Relaxed structures: TiTaSi2

In TiTaSi2 at 2.5 GPa, every Ti atom was replaced by Zr or Nb. Each began in the structure of TiTaSi2, and the atoms and the lattice relaxed at 2.5 GPa within its symmetry.

TiTaSi2 (Pmm2), at 2.5 GPa, relaxed in r2SCAN:
{"group": "Pmm2", "cell": {"a": 4.483, "b": 7.482, "c": 7.087}, "sites": [["Si", "2g", 0, 0.2463, 0.5024], ["Si", "2g", 0, 0.2474, 0.9976], ["Si", "2h", 0.5, 0.2464, 0.2525], ["Si", "2h", 0.5, 0.2474, 0.7475], ["Ta", "1b", 0, 0.5, 0.2506], ["Ta", "1c", 0.5, 0, 0.9994], ["Ta", "1d", 0.5, 0.5, 0.5008], ["Ta", "1d", 0.5, 0.5, 0.9993], ["Ti", "1a", 0, 0, 0.2501], ["Ti", "1a", 0, 0, 0.7498], ["Ti", "1b", 0, 0.5, 0.7495], ["Ti", "1c", 0.5, 0, 0.5004]]}

TiTaSi2 (Pmm2), at 2.5 GPa, relaxed in PBE:
{"group": "Pmm2", "cell": {"a": 4.517, "b": 7.505, "c": 7.123}, "sites": [["Si", "2g", 0, 0.2462, 0.5026], ["Si", "2g", 0, 0.2472, 0.9973], ["Si", "2h", 0.5, 0.2463, 0.2527], ["Si", "2h", 0.5, 0.2472, 0.7473], ["Ta", "1b", 0, 0.5, 0.2506], ["Ta", "1c", 0.5, 0, 0.9995], ["Ta", "1d", 0.5, 0.5, 0.501], ["Ta", "1d", 0.5, 0.5, 0.9992], ["Ti", "1a", 0, 0, 0.2501], ["Ti", "1a", 0, 0, 0.7497], ["Ti", "1b", 0, 0.5, 0.7495], ["Ti", "1c", 0.5, 0, 0.5005]]}

ZrTaSi2 (Pmm2), at 2.5 GPa, relaxed in r2SCAN:
{"group": "Pmm2", "cell": {"a": 4.7, "b": 7.563, "c": 7.417}, "sites": [["Si", "2g", 0, 0.2548, 0.4943], ["Si", "2g", 0, 0.2559, 0.0035], ["Si", "2h", 0.5, 0.253, 0.246], ["Si", "2h", 0.5, 0.2562, 0.7564], ["Ta", "1b", 0, 0.5, 0.2487], ["Ta", "1c", 0.5, 0, 0.0018], ["Ta", "1d", 0.5, 0.5, 0.0065], ["Ta", "1d", 0.5, 0.5, 0.4926], ["Zr", "1a", 0, 0, 0.2456], ["Zr", "1a", 0, 0, 0.7551], ["Zr", "1b", 0, 0.5, 0.7487], ["Zr", "1c", 0.5, 0, 0.5008]]}

ZrTaSi2 (Pmm2), at 2.5 GPa, relaxed in PBE:
{"group": "Pmm2", "cell": {"a": 4.713, "b": 7.585, "c": 7.445}, "sites": [["Si", "2g", 0, 0.2543, 0.4948], ["Si", "2g", 0, 0.2554, 0.0033], ["Si", "2h", 0.5, 0.2525, 0.2462], ["Si", "2h", 0.5, 0.2559, 0.7558], ["Ta", "1b", 0, 0.5, 0.2489], ["Ta", "1c", 0.5, 0, 0.0016], ["Ta", "1d", 0.5, 0.5, 0.0063], ["Ta", "1d", 0.5, 0.5, 0.4928], ["Zr", "1a", 0, 0, 0.2458], ["Zr", "1a", 0, 0, 0.7547], ["Zr", "1b", 0, 0.5, 0.7489], ["Zr", "1c", 0.5, 0, 0.5008]]}

NbTaSi2 (Pmm2), at 2.5 GPa, relaxed in r2SCAN:
{"group": "Pmm2", "cell": {"a": 4.625, "b": 7.48, "c": 7.118}, "sites": [["Nb", "1a", 0, 0, 0.2489], ["Nb", "1a", 0, 0, 0.7511], ["Nb", "1b", 0, 0.5, 0.7501], ["Nb", "1c", 0.5, 0, 0.5], ["Si", "2g", 0, 0.2498, 0.4998], ["Si", "2g", 0, 0.2503, 0.0002], ["Si", "2h", 0.5, 0.2497, 0.2498], ["Si", "2h", 0.5, 0.2504, 0.7502], ["Ta", "1b", 0, 0.5, 0.25], ["Ta", "1c", 0.5, 0, 0.9999], ["Ta", "1d", 0.5, 0.5, 0.001], ["Ta", "1d", 0.5, 0.5, 0.499]]}

NbTaSi2 (Pmm2), at 2.5 GPa, relaxed in PBE:
{"group": "Pmm2", "cell": {"a": 4.659, "b": 7.52, "c": 7.134}, "sites": [["Nb", "1a", 0, 0, 0.249], ["Nb", "1a", 0, 0, 0.751], ["Nb", "1b", 0, 0.5, 0.75], ["Nb", "1c", 0.5, 0, 0.5001], ["Si", "2g", 0, 0.2495, 0.5], ["Si", "2g", 0, 0.2502, 0], ["Si", "2h", 0.5, 0.2494, 0.25], ["Si", "2h", 0.5, 0.2502, 0.75], ["Ta", "1b", 0, 0.5, 0.2501], ["Ta", "1c", 0.5, 0, 0.9998], ["Ta", "1d", 0.5, 0.5, 0.0009], ["Ta", "1d", 0.5, 0.5, 0.4991]]}
